Relaxed structures: Ca2N

In Ca2N, every Ca atom was replaced by Ti, Sr or Ba. Each began in the structure of Ca2N, and the atoms and the lattice relaxed within its symmetry.

Ca2N (R-3m), relaxed in PBEsol (SIESTA):
{"group": "R-3m", "cell": {"a": 3.55, "c": 18.85}, "sites": [["Ca", "6c", 0, 0, 0.2671], ["N", "3a", 0, 0, 0]]}

Ti2N (R-3m), relaxed in PBE (Quantum ESPRESSO):
{"group": "R-3m", "cell": {"a": 3.021, "c": 14.319}, "sites": [["N", "3a", 0, 0, 0], ["Ti", "6c", 0, 0, 0.2546]]}

Sr2N (R-3m), relaxed in PBE (Quantum ESPRESSO):
{"group": "R-3m", "cell": {"a": 3.85, "c": 20.928}, "sites": [["N", "3a", 0, 0, 0], ["Sr", "6c", 0, 0, 0.2679]]}

Ba2N (R-3m), relaxed in PBE (Quantum ESPRESSO):
{"group": "R-3m", "cell": {"a": 4.039, "c": 22.756}, "sites": [["Ba", "6c", 0, 0, 0.2675], ["N", "3a", 0, 0, 0]]}

Sr2N (R-3m), held on the lattice of Ca2N, relaxed in PBE (Quantum ESPRESSO):
{"group": "R-3m", "cell": {"a": 3.604, "c": 19.249}, "sites": [["N", "3a", 0, 0, 0], ["Sr", "6c", 0, 0, 0.2613]]}
